Relaxed structures: Rb2LaBiSe4

In Rb2LaBiSe4, a fraction x of the Rb atoms was replaced by K. Every composition used one cell of 8 atoms with 2 of these sites, and the atoms and the lattice relaxed.

Rb2LaBiSe4 (P2/m), relaxed in vdW-DF3-opt1 (Quantum ESPRESSO):
{"group": "P2/m", "cell": {"a": 7.525, "b": 4.354, "c": 8.255, "beta": 107.75}, "sites": [["Bi", "1g", 0.5, 0, 0.5], ["La", "1f", 0, 0.5, 0.5], ["Rb", "1a", 0, 0, 0], ["Rb", "1e", 0.5, 0.5, 0], ["Se", "2m", 0.2384, 0, 0.7071], ["Se", "2n", 0.2673, 0.5, 0.2932]]}

Rb2LaBiSe4 (P2/m), relaxed in r2SCAN+D3(BJ)-ATM (our DFT code):
{"group": "P2/m", "cell": {"a": 7.565, "b": 4.374, "c": 8.315, "beta": 107.68}, "sites": [["Bi", "1g", 0.5, 0, 0.5], ["La", "1f", 0, 0.5, 0.5], ["Rb", "1a", 0, 0, 0], ["Rb", "1e", 0.5, 0.5, 0], ["Se", "2m", 0.2391, 0, 0.7053], ["Se", "2n", 0.2691, 0.5, 0.2955]]}

Rb2LaBiSe4 (P2/m), relaxed in WC (SIESTA):
{"group": "P2/m", "cell": {"a": 7.55, "b": 4.37, "c": 8.303, "beta": 107.7}, "sites": [["Bi", "1g", 0.5, 0, 0.5], ["La", "1f", 0, 0.5, 0.5], ["Rb", "1a", 0, 0, 0], ["Rb", "1e", 0.5, 0.5, 0], ["Se", "2m", 0.2374, 0, 0.7061], ["Se", "2n", 0.267, 0.5, 0.2939]]}

KRbLaBiSe4 (P2/m), relaxed in PBEsol (our DFT code):
{"group": "P2/m", "cell": {"a": 7.508, "b": 4.336, "c": 8.136, "beta": 107.92}, "sites": [["Bi", "1g", 0.5, 0, 0.5], ["K", "1a", 0, 0, 0], ["La", "1f", 0, 0.5, 0.5], ["Rb", "1e", 0.5, 0.5, 0], ["Se", "2m", 0.2376, 0, 0.7075], ["Se", "2n", 0.2654, 0.5, 0.2908]]}

KRbLaBiSe4 (P2/m), relaxed in vdW-DF3-opt1 (Quantum ESPRESSO):
{"group": "P2/m", "cell": {"a": 7.511, "b": 4.34, "c": 8.116, "beta": 107.99}, "sites": [["Bi", "1g", 0.5, 0, 0.5], ["K", "1a", 0, 0, 0], ["La", "1f", 0, 0.5, 0.5], ["Rb", "1e", 0.5, 0.5, 0], ["Se", "2m", 0.2378, 0, 0.7106], ["Se", "2n", 0.2637, 0.5, 0.2875]]}

KRbLaBiSe4 (P2/m), relaxed in r2SCAN+D3(BJ)-ATM (our DFT code):
{"group": "P2/m", "cell": {"a": 7.55, "b": 4.361, "c": 8.175, "beta": 107.95}, "sites": [["Bi", "1g", 0.5, 0, 0.5], ["K", "1a", 0, 0, 0], ["La", "1f", 0, 0.5, 0.5], ["Rb", "1e", 0.5, 0.5, 0], ["Se", "2m", 0.2386, 0, 0.7088], ["Se", "2n", 0.2655, 0.5, 0.2898]]}

KRbLaBiSe4 (P2/m), relaxed in WC (SIESTA):
{"group": "P2/m", "cell": {"a": 7.534, "b": 4.355, "c": 8.179, "beta": 107.94}, "sites": [["Bi", "1g", 0.5, 0, 0.5], ["K", "1a", 0, 0, 0], ["La", "1f", 0, 0.5, 0.5], ["Rb", "1e", 0.5, 0.5, 0], ["Se", "2m", 0.2371, 0, 0.7095], ["Se", "2n", 0.2637, 0.5, 0.2887]]}

K2LaBiSe4 (P2/m), relaxed in vdW-DF3-opt1 (Quantum ESPRESSO):
{"group": "P2/m", "cell": {"a": 7.472, "b": 4.324, "c": 7.936, "beta": 108.36}, "sites": [["Bi", "1g", 0.5, 0, 0.5], ["K", "1a", 0, 0, 0], ["K", "1e", 0.5, 0.5, 0], ["La", "1f", 0, 0.5, 0.5], ["Se", "2m", 0.2422, 0, 0.7181], ["Se", "2n", 0.2637, 0.5, 0.2822]]}
